Relaxed structures: RuW2NbO8

A uniaxial stress strained RuW2NbO8 along [001]. Positive strain is tensile. Indices refer to the conventional cell of the ordered crystal (Cmmm). The atoms and the rest of the lattice relaxed, so that the only stress is the imposed one.

RuW2NbO8 (Cmmm), unstable to distortion according to a learned potential, relaxed in PBEsol (Quantum ESPRESSO):
{"group": "Cmmm", "cell": {"a": 6.86, "b": 6.908, "c": 5.581}, "sites": [["Nb", "2b", 0, 0.5, 0], ["O", "4i", 0, 0.2037, 0], ["O", "4j", 0, 0.2185, 0.5], ["O", "8o", 0.2155, 0.5, 0.2468], ["Ru", "2c", 0, 0.5, 0.5], ["W", "4k", 0, 0, 0.2728]]}

RuW2NbO8 (Cmmm), +1.5% uniaxial strain along [001], relaxed in PBEsol (Quantum ESPRESSO):
{"group": "Cmmm", "cell": {"a": 6.828, "b": 6.878, "c": 5.665}, "sites": [["Nb", "2b", 0, 0.5, 0], ["O", "4i", 0, 0.2015, 0], ["O", "4j", 0, 0.2178, 0.5], ["O", "8o", 0.2143, 0.5, 0.2463], ["Ru", "2c", 0, 0.5, 0.5], ["W", "4k", 0, 0, 0.2739]]}

RuW2NbO8 (Cmmm), +3% uniaxial strain along [001], relaxed in PBEsol (Quantum ESPRESSO):
{"group": "Cmmm", "cell": {"a": 6.793, "b": 6.847, "c": 5.748}, "sites": [["Nb", "2b", 0, 0.5, 0], ["O", "4i", 0, 0.1994, 0], ["O", "4j", 0, 0.2169, 0.5], ["O", "8o", 0.2132, 0.5, 0.2456], ["Ru", "2c", 0, 0.5, 0.5], ["W", "4k", 0, 0, 0.2744]]}

RuW2NbO8 (Cmmm), +4.5% uniaxial strain along [001], relaxed in PBEsol (Quantum ESPRESSO):
{"group": "Cmmm", "cell": {"a": 6.757, "b": 6.817, "c": 5.832}, "sites": [["Nb", "2b", 0, 0.5, 0], ["O", "4i", 0, 0.1974, 0], ["O", "4j", 0, 0.2157, 0.5], ["O", "8o", 0.2121, 0.5, 0.2448], ["Ru", "2c", 0, 0.5, 0.5], ["W", "4k", 0, 0, 0.2747]]}

RuW2NbO8 (Cmmm), +4.5% uniaxial strain along [001], other dimensions held, relaxed in PBEsol (Quantum ESPRESSO):
{"group": "Cmmm", "cell": {"a": 6.859, "b": 6.907, "c": 5.832}, "sites": [["Nb", "2b", 0, 0.5, 0], ["O", "4i", 0, 0.1977, 0], ["O", "4j", 0, 0.2154, 0.5], ["O", "8o", 0.2131, 0.5, 0.2447], ["Ru", "2c", 0, 0.5, 0.5], ["W", "4k", 0, 0, 0.2747]]}
